Relaxed structures from a DFT study of In on Nb's site in LiNbO3 (R3c)

They can include metastable forms and reference structures, such as a clean host or a free molecule. Learned potentials proposed many of the starting structures, and made any amorphous part.

A periodic cell (InLi38Nb37O114, charge -1, atomic moments summing to 0.8 μB), relaxed in r2SCAN:
190
Lattice="7.7065 10.3818 4.6279 12.8441 -1.4831 -4.6279 -5.1376 11.8649 -4.6279" pbc="T T T"
O 8.476 8.896 -7.753
O 6.071 10.448 -7.731
O 8.602 11.76 -7.707
Li 7.746 13.398 -6.995
Li 5.156 8.879 -6.902
Li 10.294 8.921 -6.913
In 7.733 10.325 -6.337
Nb 10.269 5.937 -6.236
Nb 2.568 10.384 -6.234
Nb 10.274 14.823 -6.237
O 12.166 3.017 -5.366
O 9.283 4.562 -5.362
O 6.802 5.74 -5.357
O 11.948 5.749 -5.364
O 1.557 9.023 -5.37
O 11.914 8.992 -5.35
O -0.898 10.21 -5.361
O 1.877 11.932 -5.361
O 12.167 11.916 -5.36
O 4.138 13.474 -5.368
O 9.261 13.466 -5.368
O 6.823 14.601 -5.37
O 11.953 14.647 -5.364
O 9.586 16.359 -5.357
O 11.849 17.92 -5.368
O 4.408 7.44 -5.346
O 9.59 7.45 -5.339
O 6.617 8.899 -5.32
O 4.209 10.207 -5.331
O 9.533 10.181 -5.317
O 6.862 11.991 -5.277
Li 10.269 11.857 -4.651
Li 10.29 2.966 -4.632
Li 2.574 7.446 -4.596
Li 7.692 7.412 -4.626
Li 12.833 7.411 -4.603
Li -0.006 11.868 -4.615
Li 5.033 11.865 -4.575
Li 7.709 16.329 -4.623
Li 12.833 16.313 -4.618
Nb 12.879 4.466 -3.95
Nb 5.233 8.894 -3.953
Nb 10.233 8.977 -3.955
Nb 10.27 -0.03 -3.918
Nb 7.707 4.454 -3.935
Nb -0.002 8.905 -3.918
Nb 12.839 13.341 -3.922
Nb -2.569 13.351 -3.912
Nb 2.555 13.357 -3.926
Nb 7.713 13.403 -3.875
Nb 10.254 17.821 -3.939
Nb 15.419 17.776 -3.931
O 8.58 -0.173 -3.05
O 3.568 3.083 -3.051
O 8.716 3.079 -3.057
O 13.868 3.095 -3.07
O 11.199 4.249 -3.051
O 6.036 4.269 -3.051
O 13.548 5.993 -3.056
O 0.981 7.537 -3.055
O 11.318 7.55 -3.064
O 3.459 8.682 -3.059
O 0.697 10.45 -3.057
O 16.108 10.45 -3.052
O 5.835 10.47 -3.053
O 3.578 12.002 -3.054
O 8.673 11.974 -3.077
O 11.152 13.17 -3.056
O 3.258 14.893 -3.053
O 13.523 14.879 -3.053
O 6.143 16.434 -3.05
O 11.265 16.45 -3.06
O 16.41 16.4 -3.061
O 3.468 17.611 -3.054
O 5.831 1.543 -3.045
O 10.986 1.499 -3.022
O 3.255 5.962 -3.032
O 8.396 5.978 -3.038
O 6.119 7.51 -2.986
O -1.679 8.725 -3.04
O 8.6 8.712 -3.023
O 13.767 8.744 -3.025
O 10.99 10.441 -2.989
O -1.561 11.989 -3.046
O 13.834 11.983 -3.045
O 0.896 13.183 -3.046
O 6.05 13.231 -2.983
O 16.304 13.178 -3.045
O -1.866 14.895 -3.047
O 8.427 14.935 -3.037
O 0.992 16.422 -3.043
O 8.592 17.64 -3.04
O 13.741 17.607 -3.045
O 10.952 19.347 -3.048
Li 7.703 1.481 -2.312
Li 0.017 5.936 -2.306
Li 5.138 5.922 -2.29
Li 15.407 5.945 -2.301
Li 10.304 5.952 -2.344
Li 2.599 10.369 -2.338
Li 7.708 10.381 -2.294
Li 12.856 10.384 -2.291
Li -0.001 14.826 -2.297
Li 10.295 14.846 -2.3
Li 15.402 14.826 -2.31
Li 5.133 14.855 -2.286
Li 7.705 19.291 -2.299
Nb 0.01 2.962 -1.608
Nb 5.139 2.963 -1.611
Nb 10.265 2.96 -1.633
Nb 7.706 7.407 -1.596
Nb 12.792 7.427 -1.641
Nb 17.98 7.414 -1.613
Nb 2.607 7.459 -1.638
Nb 0.008 11.85 -1.599
Nb 5.144 11.874 -1.599
Nb 10.29 11.864 -1.61
Nb 15.422 11.862 -1.608
Nb 2.569 16.304 -1.611
Nb 7.711 16.338 -1.592
Nb 12.824 16.324 -1.613
Nb 5.132 20.757 -1.605
O 1.574 6.076 -0.758
O 17.281 8.962 -0.758
O 9.578 13.412 -0.751
O 11.84 14.936 -0.752
O 1.875 17.843 -0.752
O 4.147 19.37 -0.769
O 1.891 0.058 -0.737
O 4.157 1.602 -0.742
O 1.695 2.794 -0.75
O 6.822 2.799 -0.737
O 4.462 4.51 -0.734
O 9.61 4.489 -0.73
O 6.735 6.038 -0.708
O 11.849 6.042 -0.741
O 4.253 7.231 -0.721
O 9.394 7.231 -0.729
O 14.505 7.219 -0.747
O 1.89 8.971 -0.732
O 7.029 8.954 -0.724
O 12.16 8.968 -0.724
O 4.165 10.501 -0.737
O 9.28 10.51 -0.736
O 14.411 10.508 -0.735
O 19.557 10.502 -0.743
O 1.703 11.699 -0.741
O 6.821 11.692 -0.725
O 11.944 11.715 -0.71
O 17.092 11.696 -0.735
O 4.449 13.408 -0.722
O 14.729 13.401 -0.733
O 1.581 14.943 -0.73
O 6.723 14.966 -0.727
O 4.252 16.131 -0.74
O 9.383 16.16 -0.717
O 7.005 17.87 -0.73
O 1.675 20.573 -0.746
Li 7.717 4.446 0.018
Li 2.572 4.469 -0.013
Li 5.143 8.895 0.01
Li 10.275 8.904 0.005
Li 15.39 8.891 -0.013
Li 2.572 13.35 0.014
Li 7.709 13.356 0.014
Li 12.85 13.358 0.011
Li 5.133 17.79 0.012
Li 2.569 22.241 -0.002
Nb 5.139 5.926 0.714
Nb 10.284 5.936 0.705
Nb 2.574 10.387 0.701
Nb 7.712 10.384 0.708
Nb 12.843 10.38 0.714
Nb 5.141 14.833 0.712
Nb 10.276 14.826 0.7
O 3.468 5.763 1.592
O 5.829 7.472 1.579
O 10.971 7.475 1.575
O 3.573 9.019 1.566
O 8.703 9.015 1.574
O 13.822 9.016 1.58
O 6.036 10.209 1.581
O 11.164 10.207 1.581
O 8.404 11.92 1.582
O 6.134 13.465 1.575
O 8.596 14.646 1.569
O 5.836 16.368 1.579
Li 7.711 7.408 2.318
Li 5.142 11.869 2.326
Li 10.284 11.865 2.33

A periodic cell (InLi38Nb37O114, charge +1, atomic moments summing to 0.8 μB), relaxed in r2SCAN:
190
Lattice="7.7065 10.3818 4.6279 12.8441 -1.4831 -4.6279 -5.1376 11.8649 -4.6279" pbc="T T T"
O 8.629 8.78 -7.839
O 5.864 10.375 -7.793
O 8.534 11.684 -7.7
Li 10.409 8.805 -7.082
Li 7.75 13.394 -7.052
Li 5.015 8.811 -6.899
In 7.546 10.055 -6.702
Nb 10.261 5.948 -6.231
Nb 2.556 10.394 -6.227
Nb 10.286 14.846 -6.223
O 4.396 7.44 -5.354
O 9.569 7.568 -5.391
O 11.698 9.1 -5.36
O 6.828 14.503 -5.351
O 12.156 3.034 -5.347
O 9.29 4.592 -5.335
O 6.822 5.743 -5.322
O 11.917 5.788 -5.321
O 6.612 8.866 -5.329
O 1.559 9.027 -5.345
O -0.904 10.206 -5.334
O 4.214 10.222 -5.343
O 1.85 11.921 -5.332
O 12.132 11.953 -5.334
O 4.131 13.435 -5.34
O 9.285 13.519 -5.285
O 11.96 14.658 -5.343
O 9.585 16.386 -5.346
O 11.85 17.914 -5.333
O 8.79 10.873 -5.07
O 7.612 11.546 -5.033
Li 10.282 2.994 -4.624
Li 2.582 7.441 -4.58
Li 7.699 7.417 -4.609
Li 12.88 7.422 -4.638
Li -0.044 11.863 -4.608
Li 7.704 16.325 -4.619
Li 12.835 16.312 -4.611
Li 4.949 11.836 -4.461
Li 10.352 12.024 -4.45
Nb 10.191 0.01 -3.956
Nb 5.227 8.874 -3.956
Nb 15.416 17.681 -3.983
Nb 7.708 4.441 -3.899
Nb 12.87 4.463 -3.929
Nb 0.03 8.897 -3.909
Nb -2.625 13.347 -3.907
Nb 2.527 13.342 -3.919
Nb 12.868 13.369 -3.897
Nb 10.282 17.776 -3.89
Nb 10.32 8.778 -3.843
Nb 7.775 13.472 -3.81
O 8.527 -0.152 -3.052
O -1.666 8.662 -3.056
O 3.464 8.682 -3.056
O 8.583 8.733 -3.072
O 13.699 8.699 -3.051
O 10.888 10.437 -3.079
O 16.082 10.438 -3.053
O 5.81 10.457 -3.055
O 6.046 13.139 -3.094
O 16.409 16.358 -3.053
O 3.479 17.587 -3.056
O 5.813 1.534 -3.025
O 10.982 1.453 -2.995
O 3.569 3.077 -3.014
O 8.726 3.065 -3.036
O 13.858 3.104 -3.04
O 11.204 4.217 -3.019
O 6.047 4.259 -3.019
O 3.276 5.968 -3.001
O 8.411 5.976 -3.026
O 13.529 6.001 -3.026
O 0.993 7.528 -3.038
O 6.122 7.504 -2.987
O 11.243 7.454 -2.985
O 0.646 10.444 -3.001
O -1.623 11.989 -3.023
O 3.534 11.994 -3.026
O 13.837 11.98 -3.034
O 0.852 13.181 -3.021
O 11.2 13.173 -3.005
O 16.309 13.16 -3.046
O -1.922 14.877 -3.017
O 3.257 14.874 -3.047
O 13.553 14.899 -3.026
O 8.485 14.968 -2.98
O 0.997 16.414 -3.037
O 6.166 16.414 -3.041
O 11.293 16.427 -3.028
O 8.607 17.63 -3.011
O 13.775 17.619 -3.027
O 10.925 19.333 -3.018
O 8.706 12.109 -2.87
Li 7.678 1.496 -2.297
Li 0.019 5.944 -2.283
Li 5.147 5.915 -2.272
Li 15.423 5.92 -2.295
Li 2.571 10.356 -2.317
Li 7.717 10.4 -2.298
Li 12.825 10.374 -2.305
Li 5.155 14.817 -2.303
Li 15.425 14.804 -2.271
Li -0.027 14.852 -2.293
Li 7.715 19.286 -2.293
Li 10.278 5.843 -2.246
Li 10.34 14.84 -2.228
Nb 10.272 2.911 -1.612
Nb -0.018 2.978 -1.604
Nb 5.117 2.951 -1.583
Nb 7.707 7.403 -1.594
Nb 12.894 7.402 -1.559
Nb 17.971 7.413 -1.592
Nb 2.62 7.451 -1.626
Nb -0.026 11.911 -1.594
Nb 5.142 11.852 -1.59
Nb 10.286 11.86 -1.551
Nb 15.394 11.851 -1.606
Nb 2.591 16.267 -1.624
Nb 12.857 16.313 -1.571
Nb 7.72 16.352 -1.552
Nb 5.142 20.732 -1.606
O 1.897 0.058 -0.763
O 17.244 8.974 -0.794
O 1.872 17.825 -0.764
O 4.156 19.327 -0.807
O 4.13 1.604 -0.701
O 1.656 2.791 -0.716
O 6.817 2.78 -0.723
O 4.456 4.503 -0.713
O 9.643 4.459 -0.716
O 6.735 6.042 -0.703
O 11.878 6.035 -0.715
O 1.563 6.091 -0.734
O 4.257 7.233 -0.702
O 9.394 7.208 -0.723
O 14.549 7.245 -0.698
O 12.159 8.945 -0.736
O 1.888 8.978 -0.739
O 7.036 8.954 -0.73
O 4.139 10.508 -0.716
O 9.305 10.483 -0.7
O 14.425 10.486 -0.723
O 19.526 10.51 -0.746
O 1.623 11.686 -0.704
O 6.817 11.684 -0.721
O 11.992 11.676 -0.729
O 17.085 11.711 -0.737
O 4.473 13.414 -0.745
O 9.622 13.404 -0.67
O 14.742 13.402 -0.719
O 1.586 14.934 -0.722
O 11.864 14.945 -0.707
O 6.733 14.959 -0.72
O 4.259 16.13 -0.729
O 9.39 16.155 -0.674
O 7.008 17.878 -0.717
O 1.671 20.572 -0.734
Li 7.727 4.438 0.005
Li 2.557 4.47 0.002
Li 5.147 8.894 0.023
Li 10.283 8.875 0.027
Li 15.398 8.894 0.025
Li 2.584 13.332 0.02
Li 7.713 13.349 0.03
Li 12.858 13.341 0.029
Li 5.162 17.795 0.02
Nb 5.148 5.924 0.725
Nb 10.3 5.918 0.72
Nb 2.556 10.365 0.72
Nb 7.709 10.373 0.716
Nb 12.841 10.377 0.721
Nb 5.139 14.84 0.721
Nb 10.282 14.831 0.745
O 3.469 5.751 1.605
O 5.82 7.468 1.595
O 10.982 7.465 1.577
O 3.545 9.003 1.585
O 8.695 9.007 1.589
O 13.819 9.006 1.59
O 6.032 10.189 1.588
O 11.165 10.187 1.58
O 8.383 11.911 1.605
O 6.133 13.467 1.577
O 8.6 14.654 1.604
O 5.827 16.36 1.628
Li 7.718 7.394 2.279
Li 10.269 11.833 2.348
Li 5.139 11.851 2.305
Li 7.714 10.394 4.287

A periodic cell (InLi38Nb37O114, charge -3, atomic moments summing to 0.9 μB), relaxed in r2SCAN:
190
Lattice="7.7065 10.3818 4.6279 12.8441 -1.4831 -4.6279 -5.1376 11.8649 -4.6279" pbc="T T T"
Li 7.708 10.382 -9.212
O 8.447 8.909 -7.715
O 6.07 10.479 -7.721
O 8.612 11.752 -7.72
Li 5.174 8.879 -6.915
Li 10.282 8.923 -6.911
Li 7.683 13.326 -6.906
Nb 2.574 10.384 -6.251
In 7.711 10.377 -6.273
Nb 10.267 5.943 -6.246
Nb 10.268 14.825 -6.249
O 12.169 3.012 -5.364
O 9.276 4.557 -5.363
O 6.797 5.748 -5.368
O 11.939 5.734 -5.354
O 4.395 7.435 -5.354
O 1.578 9.022 -5.368
O 11.92 8.984 -5.354
O 1.882 11.929 -5.366
O 12.18 11.905 -5.368
O 4.149 13.489 -5.37
O 11.96 14.638 -5.361
O 9.599 16.373 -5.369
O 11.855 17.925 -5.376
O 9.591 7.449 -5.335
O 6.61 8.886 -5.323
O -0.912 10.187 -5.347
O 4.223 10.218 -5.337
O 9.554 10.177 -5.318
O 6.967 12.073 -5.321
O 9.307 13.478 -5.327
O 6.801 14.725 -5.334
Li 10.285 2.972 -4.615
Li 2.568 7.432 -4.602
Li 7.688 7.407 -4.638
Li 12.832 7.398 -4.604
Li -0.001 11.854 -4.622
Li 5.146 11.89 -4.644
Li 10.295 11.85 -4.633
Li 7.725 16.31 -4.602
Li 12.84 16.316 -4.623
Nb 12.883 4.456 -3.954
Nb -0.003 8.878 -3.956
Nb 5.228 8.899 -3.96
Nb 10.238 8.978 -3.954
Nb 7.672 13.274 -3.97
Nb 10.262 17.818 -3.95
Nb 10.274 0 -3.919
Nb 7.711 4.45 -3.94
Nb 2.579 13.344 -3.94
Nb -2.566 13.352 -3.92
Nb 12.844 13.35 -3.939
Nb 15.43 17.791 -3.926
O 8.581 -0.161 -3.059
O 10.956 1.55 -3.05
O 3.565 3.076 -3.053
O 8.689 3.091 -3.052
O 6.026 4.274 -3.055
O 11.184 4.266 -3.056
O 13.55 5.985 -3.051
O 11.314 7.544 -3.064
O 3.451 8.676 -3.065
O 0.689 10.431 -3.069
O 16.107 10.443 -3.052
O -1.561 11.985 -3.052
O 13.841 11.978 -3.055
O 0.904 13.173 -3.06
O 16.295 13.183 -3.054
O -1.858 14.898 -3.056
O 3.263 14.888 -3.052
O 8.365 14.923 -3.058
O 13.53 14.878 -3.056
O 0.993 16.423 -3.051
O 11.258 16.44 -3.069
O 3.453 17.621 -3.059
O 8.596 17.638 -3.059
O 13.731 17.597 -3.055
O 10.966 19.347 -3.055
O 5.841 1.548 -3.045
O 13.848 3.074 -3.045
O 3.256 5.957 -3.03
O 8.391 5.991 -3.049
O 0.983 7.519 -3.049
O 6.111 7.508 -2.989
O -1.673 8.703 -3.034
O 8.596 8.724 -3.029
O 13.763 8.739 -3.034
O 5.827 10.438 -3.023
O 11.001 10.433 -2.985
O 3.562 11.983 -3.05
O 8.699 11.97 -3.012
O 6.019 13.188 -2.977
O 11.18 13.162 -3.037
O 6.104 16.448 -3.032
O 16.402 16.401 -3.042
Li 7.721 1.494 -2.306
Li 0.014 5.931 -2.301
Li 5.138 5.921 -2.293
Li 15.413 5.943 -2.303
Li 10.293 5.955 -2.345
Li 2.591 10.357 -2.343
Li 7.709 10.379 -2.285
Li 12.859 10.388 -2.286
Li 0.008 14.82 -2.307
Li 5.136 14.833 -2.294
Li 10.252 14.826 -2.343
Li 15.402 14.831 -2.302
Li 7.702 19.274 -2.302
Nb 2.597 7.456 -1.653
Nb 0.016 2.959 -1.616
Nb 5.149 2.968 -1.617
Nb 10.298 2.998 -1.619
Nb 7.706 7.404 -1.61
Nb 12.799 7.422 -1.645
Nb 17.988 7.435 -1.616
Nb 0.014 11.835 -1.619
Nb 5.141 11.883 -1.611
Nb 10.269 11.868 -1.621
Nb 15.417 11.864 -1.622
Nb 2.572 16.308 -1.62
Nb 7.732 16.263 -1.645
Nb 12.822 16.326 -1.621
Nb 5.119 20.76 -1.619
O 4.163 1.601 -0.75
O 1.702 2.801 -0.755
O 14.511 7.229 -0.753
O 17.279 8.972 -0.756
O 17.094 11.703 -0.753
O 7.045 17.844 -0.75
O 1.889 0.064 -0.739
O 6.824 2.802 -0.738
O 4.461 4.51 -0.738
O 9.573 4.532 -0.749
O 6.734 6.037 -0.717
O 11.851 6.048 -0.732
O 1.577 6.065 -0.745
O 4.25 7.23 -0.721
O 9.392 7.253 -0.738
O 7.025 8.947 -0.719
O 1.88 8.96 -0.732
O 12.167 8.958 -0.718
O 4.149 10.494 -0.74
O 9.284 10.492 -0.706
O 14.422 10.505 -0.736
O 19.558 10.504 -0.74
O 1.703 11.693 -0.749
O 6.804 11.683 -0.707
O 11.945 11.687 -0.693
O 4.434 13.403 -0.713
O 9.579 13.408 -0.736
O 14.719 13.399 -0.735
O 1.591 14.94 -0.739
O 6.71 14.949 -0.724
O 11.846 14.931 -0.748
O 4.253 16.134 -0.74
O 9.396 16.14 -0.732
O 1.876 17.839 -0.749
O 4.141 19.367 -0.743
O 1.673 20.58 -0.729
Li 7.713 4.446 0.012
Li 2.579 4.467 -0.006
Li 5.142 8.9 0.006
Li 10.282 8.902 0.019
Li 15.396 8.897 -0.008
Li 2.566 13.346 0.012
Li 7.706 13.346 0.009
Li 12.844 13.347 0.005
Li 5.158 17.784 -0.003
Nb 5.14 5.937 0.705
Nb 10.273 5.933 0.695
Nb 2.579 10.381 0.689
Nb 7.724 10.379 0.692
Nb 12.845 10.393 0.703
Nb 5.139 14.829 0.708
Nb 10.282 14.821 0.691
O 3.47 5.766 1.583
O 5.834 7.47 1.58
O 10.959 7.478 1.572
O 3.568 9.015 1.567
O 8.692 9 1.599
O 13.83 9.014 1.579
O 6.033 10.199 1.591
O 11.177 10.199 1.603
O 8.404 11.916 1.588
O 6.129 13.462 1.58
O 8.595 14.646 1.568
O 5.835 16.359 1.579
Li 7.707 7.404 2.335
Li 5.141 11.863 2.323
Li 10.289 11.861 2.33

A periodic cell (InLi38Nb37O114, atomic moments summing to 1.7 μB), relaxed in r2SCAN:
190
Lattice="7.7065 10.3818 4.6279 12.8441 -1.4831 -4.6279 -5.1376 11.8649 -4.6279" pbc="T T T"
O 8.474 8.921 -7.752
O 6.054 10.446 -7.756
O 8.583 11.778 -7.753
Li 5.129 8.893 -6.94
Li 10.287 8.884 -6.947
Li 7.706 13.36 -6.943
In 7.701 10.381 -6.388
Nb 10.267 5.932 -6.228
Nb 2.569 10.387 -6.229
Nb 10.276 14.826 -6.228
O 12.16 3.024 -5.356
O 11.947 5.752 -5.353
O 4.479 7.489 -5.354
O 1.571 9.021 -5.356
O 11.816 9.035 -5.356
O -0.897 10.203 -5.353
O 1.875 11.926 -5.351
O 12.156 11.935 -5.351
O 6.813 14.616 -5.354
O 9.594 16.373 -5.356
O 11.849 17.918 -5.355
O 9.281 4.561 -5.35
O 6.823 5.752 -5.348
O 9.592 7.464 -5.34
O 6.646 8.889 -5.349
O 4.23 10.21 -5.335
O 9.527 10.226 -5.342
O 6.937 12.034 -5.341
O 4.133 13.458 -5.35
O 9.29 13.475 -5.338
O 11.956 14.658 -5.349
Li 10.279 2.96 -4.615
Li 2.573 7.424 -4.614
Li 7.714 7.401 -4.611
Li 12.833 7.417 -4.615
Li -0.01 11.864 -4.615
Li 5.115 11.863 -4.613
Li 10.288 11.892 -4.612
Li 7.711 16.303 -4.614
Li 12.847 16.322 -4.615
Nb 10.255 -0.01 -3.93
Nb 7.709 4.444 -3.918
Nb 12.843 4.45 -3.92
Nb -0.001 8.896 -3.922
Nb 5.132 8.903 -3.887
Nb 10.278 8.889 -3.882
Nb 2.559 13.346 -3.918
Nb 7.708 13.346 -3.886
Nb -2.574 13.369 -3.929
Nb 12.846 13.356 -3.917
Nb 10.274 17.797 -3.919
Nb 15.429 17.788 -3.929
O 8.578 8.734 -3.057
O 5.839 10.451 -3.053
O 8.697 11.958 -3.053
O 3.463 17.61 -3.051
O 8.575 -0.177 -3.047
O 5.82 1.543 -3.046
O 10.96 1.522 -3.035
O 3.563 3.092 -3.049
O 8.702 3.073 -3.039
O 13.842 3.093 -3.04
O 6.034 4.272 -3.044
O 11.17 4.252 -3.034
O 3.252 5.992 -3.044
O 8.389 5.987 -3.037
O 13.533 5.984 -3.039
O 0.984 7.532 -3.04
O 6.103 7.532 -2.998
O 11.28 7.51 -3.043
O -1.676 8.707 -3.042
O 3.434 8.717 -3.045
O 13.731 8.716 -3.044
O 0.665 10.443 -3.035
O 10.978 10.414 -2.995
O 16.087 10.438 -3.05
O -1.6 11.992 -3.03
O 3.556 11.987 -3.036
O 13.829 11.988 -3.044
O 0.874 13.169 -3.04
O 6.038 13.195 -2.995
O 11.168 13.167 -3.038
O 16.3 13.166 -3.047
O -1.874 14.904 -3.046
O 3.251 14.881 -3.044
O 8.401 14.908 -3.044
O 13.537 14.9 -3.04
O 0.993 16.433 -3.046
O 6.131 16.431 -3.045
O 11.278 16.445 -3.034
O 16.41 16.415 -3.046
O 8.599 17.624 -3.04
O 13.749 17.629 -3.034
O 10.95 19.339 -3.039
Li 7.696 1.478 -2.299
Li -0.004 5.932 -2.298
Li 5.131 5.924 -2.291
Li 10.277 5.917 -2.299
Li 15.414 5.929 -2.298
Li 2.555 10.384 -2.3
Li 7.706 10.381 -2.279
Li 12.855 10.379 -2.289
Li -0.001 14.84 -2.3
Li 5.132 14.84 -2.29
Li 10.282 14.838 -2.301
Li 15.42 14.825 -2.299
Li 7.706 19.281 -2.299
Nb 10.26 2.95 -1.611
Nb -0.001 2.967 -1.607
Nb 5.137 2.967 -1.608
Nb 2.563 7.419 -1.605
Nb 7.694 7.41 -1.599
Nb 12.844 7.409 -1.602
Nb 17.978 7.416 -1.607
Nb -0.008 11.884 -1.612
Nb 5.136 11.875 -1.598
Nb 10.283 11.858 -1.597
Nb 15.408 11.867 -1.608
Nb 2.566 16.311 -1.608
Nb 7.71 16.315 -1.605
Nb 12.861 16.31 -1.61
Nb 5.135 20.761 -1.607
O 1.691 2.807 -0.757
O 17.272 8.962 -0.76
O 4.149 19.376 -0.759
O 1.891 0.064 -0.747
O 4.149 1.603 -0.742
O 6.815 2.788 -0.727
O 4.456 4.511 -0.734
O 9.597 4.49 -0.73
O 6.717 6.047 -0.721
O 11.853 6.039 -0.731
O 1.571 6.051 -0.731
O 4.237 7.237 -0.726
O 9.383 7.235 -0.735
O 14.523 7.236 -0.729
O 1.871 8.96 -0.733
O 7.024 8.958 -0.729
O 12.163 8.95 -0.728
O 4.138 10.501 -0.735
O 9.278 10.502 -0.728
O 14.413 10.502 -0.733
O 19.545 10.507 -0.749
O 1.654 11.689 -0.727
O 6.811 11.684 -0.725
O 11.952 11.694 -0.718
O 17.084 11.694 -0.742
O 4.443 13.404 -0.721
O 9.591 13.408 -0.736
O 14.726 13.41 -0.73
O 1.571 14.948 -0.729
O 6.713 14.956 -0.727
O 11.859 14.964 -0.73
O 4.245 16.132 -0.733
O 9.39 16.144 -0.73
O 1.879 17.85 -0.744
O 7.022 17.858 -0.734
O 1.675 20.575 -0.747
Li 7.71 4.444 0.015
Li 2.572 4.458 0.012
Li 5.136 8.899 0.01
Li 10.275 8.897 0.011
Li 15.403 8.899 0.013
Li 2.561 13.347 0.016
Li 7.706 13.349 0.01
Li 12.845 13.354 0.016
Li 5.142 17.79 0.012
Nb 5.131 5.932 0.713
Nb 10.28 5.933 0.707
Nb 2.565 10.374 0.708
Nb 7.705 10.382 0.713
Nb 12.845 10.378 0.713
Nb 5.137 14.835 0.713
Nb 10.269 14.836 0.708
O 3.46 5.757 1.587
O 5.819 7.475 1.578
O 10.965 7.472 1.576
O 3.555 9.011 1.575
O 8.698 9.014 1.581
O 13.83 9.016 1.588
O 6.024 10.203 1.58
O 11.164 10.199 1.578
O 8.393 11.924 1.581
O 6.131 13.468 1.578
O 8.593 14.658 1.575
O 5.823 16.367 1.589
Li 7.705 7.409 2.315
Li 5.131 11.867 2.315
Li 10.28 11.867 2.316
Li 7.703 10.383 4.604
